Relaxed structures: Sn5Pb3Si2

Biaxial strain was applied to Sn5Pb3Si2 in the (010) plane. Positive strain is tensile. Indices refer to the conventional cell of the ordered crystal (Imm2). On the tetragonal axes of the simpler crystal in which Pb and Sn aren't told apart, (010) is of the type {100}. The atoms and the rest of the lattice relaxed, so that the only stress is the imposed one.

Sn5Pb3Si2 (Imm2), relaxed in SCAN (VASP):
{"group": "Imm2", "cell": {"a": 4.515, "b": 4.55, "c": 32.535}, "sites": [["Pb", "2a", 0, 0, 0.4493], ["Pb", "2a", 0, 0, 0.6455], ["Pb", "2b", 0, 0.5, 0.2024], ["Si", "2b", 0, 0.5, 0.5989], ["Si", "2b", 0, 0.5, 0.8001], ["Sn", "2a", 0, 0, 0.0549], ["Sn", "2a", 0, 0, 0.256], ["Sn", "2a", 0, 0, 0.8438], ["Sn", "2b", 0, 0.5, 0.0034], ["Sn", "2b", 0, 0.5, 0.3957]]}

Sn5Pb3Si2 (Imm2), -1.5% biaxial strain in the (010) plane, relaxed in r2SCAN (VASP):
{"group": "Imm2", "cell": {"a": 4.453, "b": 4.621, "c": 32.205}, "sites": [["Pb", "2a", 0, 0, 0.4486], ["Pb", "2a", 0, 0, 0.6439], ["Pb", "2b", 0, 0.5, 0.2033], ["Si", "2b", 0, 0.5, 0.5992], ["Si", "2b", 0, 0.5, 0.8008], ["Sn", "2a", 0, 0, 0.0545], ["Sn", "2a", 0, 0, 0.2562], ["Sn", "2a", 0, 0, 0.8432], ["Sn", "2b", 0, 0.5, 0.0042], ["Sn", "2b", 0, 0.5, 0.3961]]}

Sn5Pb3Si2 (Imm2), -1.5% biaxial strain in the (010) plane, relaxed in PBEsol (VASP):
{"group": "Imm2", "cell": {"a": 4.418, "b": 4.614, "c": 32.164}, "sites": [["Pb", "2a", 0, 0, 0.4484], ["Pb", "2a", 0, 0, 0.6434], ["Pb", "2b", 0, 0.5, 0.2037], ["Si", "2b", 0, 0.5, 0.5993], ["Si", "2b", 0, 0.5, 0.8011], ["Sn", "2a", 0, 0, 0.0543], ["Sn", "2a", 0, 0, 0.2564], ["Sn", "2a", 0, 0, 0.8429], ["Sn", "2b", 0, 0.5, 0.0044], ["Sn", "2b", 0, 0.5, 0.3961]]}

Sn5Pb3Si2 (Imm2), -1.5% biaxial strain in the (010) plane, relaxed in SCAN (VASP):
{"group": "Imm2", "cell": {"a": 4.447, "b": 4.609, "c": 32.049}, "sites": [["Pb", "2a", 0, 0, 0.203], ["Pb", "2b", 0, 0.5, 0.4487], ["Pb", "2b", 0, 0.5, 0.6448], ["Si", "2a", 0, 0, 0.5993], ["Si", "2a", 0, 0, 0.8005], ["Sn", "2a", 0, 0, 0.004], ["Sn", "2a", 0, 0, 0.3963], ["Sn", "2b", 0, 0.5, 0.0545], ["Sn", "2b", 0, 0.5, 0.2556], ["Sn", "2b", 0, 0.5, 0.8433]]}

Sn5Pb3Si2 (Imm2), -3% biaxial strain in the (010) plane, relaxed in r2SCAN (VASP):
{"group": "Imm2", "cell": {"a": 4.385, "b": 4.684, "c": 31.714}, "sites": [["Pb", "2a", 0, 0, 0.4481], ["Pb", "2a", 0, 0, 0.643], ["Pb", "2b", 0, 0.5, 0.204], ["Si", "2b", 0, 0.5, 0.5998], ["Si", "2b", 0, 0.5, 0.8013], ["Sn", "2a", 0, 0, 0.0541], ["Sn", "2a", 0, 0, 0.2559], ["Sn", "2a", 0, 0, 0.8425], ["Sn", "2b", 0, 0.5, 0.0049], ["Sn", "2b", 0, 0.5, 0.3966]]}

Sn5Pb3Si2 (Imm2), -3% biaxial strain in the (010) plane, relaxed in PBEsol (VASP):
{"group": "Imm2", "cell": {"a": 4.351, "b": 4.684, "c": 31.674}, "sites": [["Pb", "2a", 0, 0, 0.2045], ["Pb", "2b", 0, 0.5, 0.4477], ["Pb", "2b", 0, 0.5, 0.6424], ["Si", "2a", 0, 0, 0.5999], ["Si", "2a", 0, 0, 0.8017], ["Sn", "2a", 0, 0, 0.0051], ["Sn", "2a", 0, 0, 0.3966], ["Sn", "2b", 0, 0.5, 0.0539], ["Sn", "2b", 0, 0.5, 0.2561], ["Sn", "2b", 0, 0.5, 0.8421]]}

Sn5Pb3Si2 (Imm2), -3% biaxial strain in the (010) plane, relaxed in SCAN (VASP):
{"group": "Imm2", "cell": {"a": 4.379, "b": 4.673, "c": 31.56}, "sites": [["Pb", "2a", 0, 0, 0.2037], ["Pb", "2b", 0, 0.5, 0.448], ["Pb", "2b", 0, 0.5, 0.644], ["Si", "2a", 0, 0, 0.5999], ["Si", "2a", 0, 0, 0.8011], ["Sn", "2a", 0, 0, 0.0047], ["Sn", "2a", 0, 0, 0.3968], ["Sn", "2b", 0, 0.5, 0.054], ["Sn", "2b", 0, 0.5, 0.2552], ["Sn", "2b", 0, 0.5, 0.8425]]}

Sn5Pb3Si2 (Imm2), -4.5% biaxial strain in the (010) plane, relaxed in r2SCAN (VASP):
{"group": "Imm2", "cell": {"a": 4.317, "b": 4.764, "c": 31.224}, "sites": [["Pb", "2a", 0, 0, 0.4473], ["Pb", "2a", 0, 0, 0.6417], ["Pb", "2b", 0, 0.5, 0.205], ["Si", "2b", 0, 0.5, 0.6004], ["Si", "2b", 0, 0.5, 0.8021], ["Sn", "2a", 0, 0, 0.0536], ["Sn", "2a", 0, 0, 0.2556], ["Sn", "2a", 0, 0, 0.8415], ["Sn", "2b", 0, 0.5, 0.0056], ["Sn", "2b", 0, 0.5, 0.3971]]}

Sn5Pb3Si2 (Imm2), -4.5% biaxial strain in the (010) plane, relaxed in PBEsol (VASP):
{"group": "Imm2", "cell": {"a": 4.284, "b": 4.775, "c": 31.184}, "sites": [["Pb", "2a", 0, 0, 0.2055], ["Pb", "2b", 0, 0.5, 0.4467], ["Pb", "2b", 0, 0.5, 0.6412], ["Si", "2a", 0, 0, 0.6009], ["Si", "2a", 0, 0, 0.8027], ["Sn", "2a", 0, 0, 0.0061], ["Sn", "2a", 0, 0, 0.397], ["Sn", "2b", 0, 0.5, 0.0537], ["Sn", "2b", 0, 0.5, 0.2557], ["Sn", "2b", 0, 0.5, 0.8405]]}

Sn5Pb3Si2 (Imm2), -4.5% biaxial strain in the (010) plane, relaxed in SCAN (VASP):
{"group": "Imm2", "cell": {"a": 4.312, "b": 4.749, "c": 31.072}, "sites": [["Pb", "2a", 0, 0, 0.2046], ["Pb", "2b", 0, 0.5, 0.4473], ["Pb", "2b", 0, 0.5, 0.6429], ["Si", "2a", 0, 0, 0.6007], ["Si", "2a", 0, 0, 0.8017], ["Sn", "2a", 0, 0, 0.0056], ["Sn", "2a", 0, 0, 0.3974], ["Sn", "2b", 0, 0.5, 0.0536], ["Sn", "2b", 0, 0.5, 0.2547], ["Sn", "2b", 0, 0.5, 0.8415]]}

Sn5Pb3Si2 (Imm2), -4.5% biaxial strain in the (010) plane, other dimensions held, relaxed in r2SCAN (VASP):
{"group": "Imm2", "cell": {"a": 4.317, "b": 4.561, "c": 31.224}, "sites": [["Pb", "2a", 0, 0, 0.4483], ["Pb", "2a", 0, 0, 0.6433], ["Pb", "2b", 0, 0.5, 0.2035], ["Si", "2b", 0, 0.5, 0.6], ["Si", "2b", 0, 0.5, 0.801], ["Sn", "2a", 0, 0, 0.0546], ["Sn", "2a", 0, 0, 0.2557], ["Sn", "2a", 0, 0, 0.8423], ["Sn", "2b", 0, 0.5, 0.0049], ["Sn", "2b", 0, 0.5, 0.3964]]}

Sn5Pb3Si2 (Imm2), -4.5% biaxial strain in the (010) plane, other dimensions held, relaxed in PBEsol (VASP):
{"group": "Imm2", "cell": {"a": 4.284, "b": 4.549, "c": 31.184}, "sites": [["Pb", "2a", 0, 0, 0.448], ["Pb", "2a", 0, 0, 0.6429], ["Pb", "2b", 0, 0.5, 0.2039], ["Si", "2b", 0, 0.5, 0.6002], ["Si", "2b", 0, 0.5, 0.8013], ["Sn", "2a", 0, 0, 0.0545], ["Sn", "2a", 0, 0, 0.2559], ["Sn", "2a", 0, 0, 0.8419], ["Sn", "2b", 0, 0.5, 0.0051], ["Sn", "2b", 0, 0.5, 0.3964]]}

Sn5Pb3Si2 (Imm2), -4.5% biaxial strain in the (010) plane, other dimensions held, relaxed in SCAN (VASP):
{"group": "Imm2", "cell": {"a": 4.312, "b": 4.55, "c": 31.072}, "sites": [["Pb", "2a", 0, 0, 0.4483], ["Pb", "2a", 0, 0, 0.6443], ["Pb", "2b", 0, 0.5, 0.2033], ["Si", "2b", 0, 0.5, 0.6001], ["Si", "2b", 0, 0.5, 0.8008], ["Sn", "2a", 0, 0, 0.0544], ["Sn", "2a", 0, 0, 0.2551], ["Sn", "2a", 0, 0, 0.8425], ["Sn", "2b", 0, 0.5, 0.0046], ["Sn", "2b", 0, 0.5, 0.3967]]}
